Relaxed structures: NiCdGa4Bi4

Hydrostatic pressure was applied to NiCdGa4Bi4. The atoms and the lattice relaxed at each pressure.

NiCdGa4Bi4 (C222), at 1.5 GPa, relaxed in PBEsol (GPAW):
{"group": "C222", "cell": {"a": 6.454, "b": 11.547, "c": 6.257}, "sites": [["Bi", "8l", 0.1987, 0.1226, 0.6607], ["Cd", "2a", 0, 0, 0], ["Ga", "8l", 0.1441, 0.3575, 0.18], ["Ni", "2c", 0, 0.5, 0.5]]}

NiCdGa4Bi4 (C222), at 3 GPa, relaxed in PBEsol (GPAW):
{"group": "C222", "cell": {"a": 6.402, "b": 11.459, "c": 6.213}, "sites": [["Bi", "8l", 0.198, 0.1228, 0.6606], ["Cd", "2a", 0, 0, 0], ["Ga", "8l", 0.1442, 0.357, 0.1779], ["Ni", "2c", 0, 0.5, 0.5]]}

NiCdGa4Bi4 (C222), at 4.5 GPa, relaxed in PBEsol (GPAW):
{"group": "C222", "cell": {"a": 6.358, "b": 11.38, "c": 6.169}, "sites": [["Bi", "8l", 0.1974, 0.1229, 0.6606], ["Cd", "2a", 0, 0, 0], ["Ga", "8l", 0.1442, 0.3567, 0.1762], ["Ni", "2c", 0, 0.5, 0.5]]}
